Crystal record: Ba3ZnP2Se (P4/mmm)

Ba3ZnP2Se was derived from Ba3ZnP2S (P4/mmm; itself made from Ba3ZnN2O by substitution) by replacing S by Se.

The geometry is from PBE (Quantum ESPRESSO, 80 Ry cutoff) under symmetry constraints. Single-point runs followed with the hybrid HSE06@PBE (GPAW) and PBEsol (VASP). Values from the machine-learned potential MACE-MPA-0 follow a separate relaxation.

Computing times, on virtual CPUs of a shared server
Method | k-points | One run
PBE (Quantum ESPRESSO) | 6×6×3 | 2.1 min on 6 CPUs
PBEsol (VASP) | 6×6×3 | not given
HSE06@PBE (GPAW) | 3×3×2 | not given
MACE-MPA-0 | n/a | 1.9 s on 1 CPU
One run is the wall time to compute the 7-atom cell from scratch, at fixed geometry with those k-points, plus any analysis of its bands, orbitals and charges, which differs between methods.

The HSE06@PBE k-mesh misses a band edge, which was reached by a step of 0.28 eV along the PBE bands. The formation energy's elemental references include orthorhombic P.

The crystal is tetragonal (P4/mmm). Its primitive cell in extended XYZ format, in Å:
7
Lattice="4.692 0 0 0 4.692 0 0 0 11.0076" pbc="T T T"
P 2.346 2.346 8.784
P 2.346 2.346 2.224
Se 0 0 5.504
Zn 2.346 2.346 0
Ba 0 0 2.299
Ba 0 0 8.708
Ba 2.346 2.346 5.504

At 0 K, MACE-MPA-0 finds no imaginary vibration in a supercell of 28 atoms.

Property | Method and value
Band gap (eV) | PBE gives 0.37, HSE06@PBE gives 0.96, PBEsol gives 0.20
Formation energy (eV/atom) | PBE gives −1.232, MACE-MPA-0 gives −1.201
Volume per atom (Å³) | PBE gives 34.62, MACE-MPA-0 gives 35.00
Bulk modulus (GPa) | MACE-MPA-0 gives 39

In PBE the gap is indirect; the valence edge is mainly P p; the conduction edge is mainly Ba d.